Relaxed structures: Ru3Zn2Si

In Ru3Zn2Si, a fraction x of the Si atoms was replaced by Ge. Every composition used one cell of 12 atoms with 2 of these sites, and the atoms and the lattice relaxed.

Ru3Zn2Si (P2/m), relaxed in r2SCAN:
{"group": "P2/m", "cell": {"a": 4.215, "b": 2.919, "c": 6.699, "beta": 108.31}, "sites": [["Ru", "1a", 0, 0, 0], ["Ru", "2m", 0.3479, 0, 0.6951], ["Si", "1e", 0.5, 0.5, 0], ["Zn", "2n", 0.1746, 0.5, 0.3498]]}

Ru3Zn2Si (P2/m), relaxed in PBEsol:
{"group": "P2/m", "cell": {"a": 4.198, "b": 2.912, "c": 6.674, "beta": 108.31}, "sites": [["Ru", "1a", 0, 0, 0], ["Ru", "2m", 0.3475, 0, 0.6944], ["Si", "1e", 0.5, 0.5, 0], ["Zn", "2n", 0.1746, 0.5, 0.3498]]}

Ru3Zn2Si (P2/m), relaxed in r2SCAN+SOC:
{"group": "P2/m", "cell": {"a": 4.215, "b": 2.918, "c": 6.703, "beta": 108.33}, "sites": [["Ru", "1a", 0, 0, 0], ["Ru", "2m", 0.3477, 0, 0.6951], ["Si", "1e", 0.5, 0.5, 0], ["Zn", "2n", 0.1749, 0.5, 0.35]]}

Ru3Zn2Si (P2/m), relaxed in HSEsol:
{"group": "P2/m", "cell": {"a": 4.202, "b": 2.867, "c": 6.666, "beta": 108.36}, "sites": [["Ru", "1a", 0, 0, 0], ["Ru", "2m", 0.3481, 0, 0.6956], ["Si", "1e", 0.5, 0.5, 0], ["Zn", "2n", 0.1742, 0.5, 0.3489]]}

Ru3Zn2Si (P2/m), relaxed in HSE06:
{"group": "P2/m", "cell": {"a": 4.238, "b": 2.887, "c": 6.723, "beta": 108.36}, "sites": [["Ru", "1a", 0, 0, 0], ["Ru", "2m", 0.3489, 0, 0.6975], ["Si", "1e", 0.5, 0.5, 0], ["Zn", "2n", 0.1746, 0.5, 0.3497]]}

Ru6Zn4SiGe (C2/m), relaxed in PBEsol:
{"group": "C2/m", "cell": {"a": 8.417, "b": 5.893, "c": 6.676, "beta": 108.31}, "sites": [["Ge", "2a", 0, 0, 0], ["Ru", "4e", 0.25, 0.25, 0], ["Ru", "8j", 0.0771, 0.2572, 0.31], ["Si", "2b", 0, 0.5, 0], ["Zn", "4i", 0.1597, 0, 0.6495], ["Zn", "4i", 0.1668, 0.5, 0.6531]]}

Ru6Zn4SiGe (C2/m), relaxed in r2SCAN+SOC:
{"group": "C2/m", "cell": {"a": 8.452, "b": 5.908, "c": 6.705, "beta": 108.3}, "sites": [["Ge", "2a", 0, 0, 0], ["Ru", "4e", 0.25, 0.25, 0], ["Ru", "8j", 0.0768, 0.2575, 0.3092], ["Si", "2b", 0, 0.5, 0], ["Zn", "4i", 0.1595, 0, 0.6491], ["Zn", "4i", 0.167, 0.5, 0.6528]]}

Ru6Zn4SiGe (C2/m), relaxed in HSEsol:
{"group": "C2/m", "cell": {"a": 8.424, "b": 5.8, "c": 6.671, "beta": 108.32}, "sites": [["Ge", "2a", 0, 0, 0], ["Ru", "4e", 0.25, 0.25, 0], ["Ru", "8j", 0.0766, 0.2589, 0.3088], ["Si", "2b", 0, 0.5, 0], ["Zn", "4i", 0.159, 0, 0.6501], ["Zn", "4i", 0.1683, 0.5, 0.6543]]}

Ru6Zn4SiGe (C2/m), relaxed in HSE06:
{"group": "C2/m", "cell": {"a": 8.499, "b": 5.844, "c": 6.73, "beta": 108.37}, "sites": [["Ge", "2a", 0, 0, 0], ["Ru", "4e", 0.25, 0.25, 0], ["Ru", "8j", 0.0767, 0.2598, 0.3072], ["Si", "2b", 0, 0.5, 0], ["Zn", "4i", 0.1579, 0, 0.6493], ["Zn", "4i", 0.1683, 0.5, 0.6539]]}

Ru3Zn2Ge (P2/m), relaxed in r2SCAN:
{"group": "P2/m", "cell": {"a": 4.239, "b": 2.982, "c": 6.716, "beta": 108.25}, "sites": [["Ge", "1e", 0.5, 0.5, 0], ["Ru", "1a", 0, 0, 0], ["Ru", "2m", 0.3457, 0, 0.6862], ["Zn", "2n", 0.1718, 0.5, 0.3482]]}

Ru3Zn2Ge (P2/m), relaxed in PBEsol:
{"group": "P2/m", "cell": {"a": 4.222, "b": 2.972, "c": 6.686, "beta": 108.19}, "sites": [["Ge", "1e", 0.5, 0.5, 0], ["Ru", "1a", 0, 0, 0], ["Ru", "2m", 0.3463, 0, 0.6854], ["Zn", "2n", 0.1707, 0.5, 0.3478]]}

Ru3Zn2Ge (P2/m), relaxed in r2SCAN+SOC:
{"group": "P2/m", "cell": {"a": 4.239, "b": 2.982, "c": 6.718, "beta": 108.23}, "sites": [["Ge", "1e", 0.5, 0.5, 0], ["Ru", "1a", 0, 0, 0], ["Ru", "2m", 0.3459, 0, 0.6862], ["Zn", "2n", 0.1718, 0.5, 0.3484]]}

Ru3Zn2Ge (P2/m), relaxed in HSEsol:
{"group": "P2/m", "cell": {"a": 4.224, "b": 2.92, "c": 6.701, "beta": 108.37}, "sites": [["Ge", "1e", 0.5, 0.5, 0], ["Ru", "1a", 0, 0, 0], ["Ru", "2m", 0.344, 0, 0.6874], ["Zn", "2n", 0.1735, 0.5, 0.3475]]}

Ru3Zn2Ge (P2/m), relaxed in HSE06:
{"group": "P2/m", "cell": {"a": 4.263, "b": 2.943, "c": 6.76, "beta": 108.36}, "sites": [["Ge", "1e", 0.5, 0.5, 0], ["Ru", "1a", 0, 0, 0], ["Ru", "2m", 0.3443, 0, 0.6889], ["Zn", "2n", 0.1742, 0.5, 0.3481]]}
